Crystal record: Mg2Ir2Al (Immm)

Mg2Ir2Al was derived from Mg2Pd2Al (Immm) by replacing Pd by Ir.

Method
Structure relaxed by r2SCAN in our DFT code. Relaxed separately: PBEsol (our DFT code).

Computing times, on virtual CPUs of a shared AMD EPYC server
Method | k-points | One run
r2SCAN (our DFT code) | 11×11×11 | 67 s on 1 CPU
PBEsol (our DFT code) | 11×11×11 | 58 s on 1 CPU
r2SCAN-L (VASP) | 11×11×11 | not given
r2SCAN+SOC (our DFT code) | 11×11×11 | 2.2 min on 6 CPUs
HSE06 (our DFT code) | 9×9×9 | 49 s on 6 CPUs
One run is the wall time to compute the 5-atom cell from scratch, at fixed geometry with those k-points, plus any analysis of its bands, orbitals and charges, which differs between methods.

The plasma energy is the unscreened one, from the bands' slopes on the Fermi surface, which was sampled on a fine grid of its own, and not on the k-mesh. It is not the plasmon's energy, which is shifted by transitions between bands. Among metals that have been measured, Drude fits to optical data mostly come within 10% of such values for simple and noble metals. They are up to about 40% lower for transition metals and their compounds, and lower still for strongly correlated ones. The mean over directions is a root mean square. Spin-orbit coupling can matter with Ir: in tests on metals with 5d elements, it lowered the plasma energy by 5% typically and 17% at most. The resistivity is only the part that phonons cause in a perfect, ordered crystal, by the Boltzmann equation with harmonic phonons and no thermal expansion. In tests, half of 74 compounds measured 1.1 to 2 times r2SCAN's value, or 1.2 to 2.1 times PBEsol's, in part from their defects. A quarter measured more, carbides often several times as much, and a few about a third less than was computed. Spin-orbit coupling is left out, and can matter with Ir: in tests with Ta, W, Re, Ir and Pt, leaving it out put the resistivity 4 to 36% low. The mean over directions is the inverse of the mean conductivity, and is near a polycrystal's value.

Properties
Property | Method and value
Formation energy (eV/atom) | r2SCAN gives −0.558, PBEsol gives −0.449
Volume per atom (Å³) | r2SCAN gives 16.80, PBEsol gives 16.70
Resistivity from phonons at 300 K (mean over directions), in μΩ cm | r2SCAN gives 12.28, PBEsol gives 12.45
Drude plasma energy (mean over directions), in eV | r2SCAN gives 4.44, PBEsol gives 4.31

It has no band gap in r2SCAN. It has none in HSE06 either.

Stability
At 0 K, r2SCAN finds no imaginary vibration in a supercell of 320 atoms.

Structure
The crystal is orthorhombic, Immm (No. 71), with a = 3.856 Å, b = 5.586 Å, c = 7.798 Å. Its sites are Mg 4i (0, 0, 0.298); Al 2b (1/2, 0, 0); Ir 4g (0, 0.270, 0).